Relaxed structures: Sc4AlInN6

One point defect at a time was put into Sc4AlInN6: N vacancy (site 1 of 4); N vacancy (site 2 of 4); Al-on-Sc antisite (site 1 of 2). The perfect cell has 24 atoms. Its lattice was held, and the atoms relaxed.

A neutral N vacancy (site 1 of 4) in Sc4AlInN6 (Cmmm), 24-atom cell, spin-polarized, relaxed in PBE (GPAW):
{"group": "C2/m", "cell": {"a": 8.987, "b": 8.974, "c": 7.089, "beta": 108.48}, "sites": [["Al", "4i", 0.22, 0.5, 0.0002], ["In", "4g", 0, 0.2192, 0], ["N", "2b", 0, 0.5, 0], ["N", "4e", 0.25, 0.25, 0], ["N", "4i", 0.1723, 0, 0.6864], ["N", "4i", 0.1726, 0.5, 0.6901], ["N", "8j", 0.0859, 0.2487, 0.3449], ["Sc", "4i", 0.0808, 0.5, 0.3299], ["Sc", "4i", 0.0886, 0, 0.347], ["Sc", "8j", 0.168, 0.2506, 0.6717]]}

A neutral N vacancy (site 2 of 4) in Sc4AlInN6 (Cmmm), 24-atom cell, relaxed in PBE (GPAW):
{"group": "C2/m", "cell": {"a": 8.987, "b": 8.974, "c": 7.089, "beta": 108.48}, "sites": [["Al", "4g", 0, 0.2187, 0], ["In", "4i", 0.2198, 0.5, 0.9999], ["N", "2a", 0, 0, 0], ["N", "4e", 0.25, 0.25, 0], ["N", "4i", 0.163, 0.5, 0.6518], ["N", "4i", 0.1636, 0, 0.6536], ["N", "8j", 0.0763, 0.2503, 0.3053], ["Sc", "4i", 0.0829, 0, 0.3322], ["Sc", "4i", 0.085, 0.5, 0.341], ["Sc", "8j", 0.169, 0.2488, 0.676]]}

A neutral Al-on-Sc antisite (site 1 of 2) in Sc4AlInN6 (Cmmm), 24-atom cell, relaxed in PBE (GPAW):
24
Lattice="-0.0044 -6.3502 0 -6.3502 -0.0044 0 1.5887 1.5887 -6.7236" pbc="T T T"
N 1.579 -4.759 -6.716
N -1.586 -1.594 -6.716
In -3.176 -0.003 -6.718
N -3.186 -3.17 -4.625
N 0.007 -0.009 -4.625
Sc -4.777 -4.755 -4.493
Sc -1.586 -4.759 -4.504
Sc -4.768 -1.595 -4.495
Sc -1.578 -1.6 -4.493
N -3.181 -0.008 -4.384
N 0 -3.173 -4.309
N -1.559 -4.732 -2.315
N -4.797 -1.625 -2.317
Sc -3.176 -3.177 -2.189
Al -0.001 -3.174 -2.229
Sc -3.174 -0.001 -2.212
Sc 0 0.001 -2.189
N -4.796 -4.736 -2.12
N -1.558 -1.619 -2.12
N -0.004 -3.177 -0.137
N -3.176 -6.349 -0.003
In -1.589 -4.762 -0.01
Al -4.781 -4.747 -0.019
Al -1.57 -1.604 -0.019
